Relaxed structures: ScGeSbTe4

The Ge and Sb atoms of ScGeSbTe4 were arranged in different patterns on the sites that they share. All patterns used one cell of 14 atoms with 4 of these sites, and the atoms and the lattice relaxed.

ScGeSbTe4 (F222), I-4m2 order, relaxed in PBEsol (GPAW):
{"group": "F222", "cell": {"a": 8.362, "b": 8.416, "c": 11.702}, "sites": [["Ge", "4d", 0.25, 0.25, 0.75], ["Sb", "4a", 0, 0, 0], ["Sc", "4b", 0, 0, 0.5], ["Te", "8g", 0, 0, 0.2582], ["Te", "8h", 0.25, 0.25, 0.0001]]}
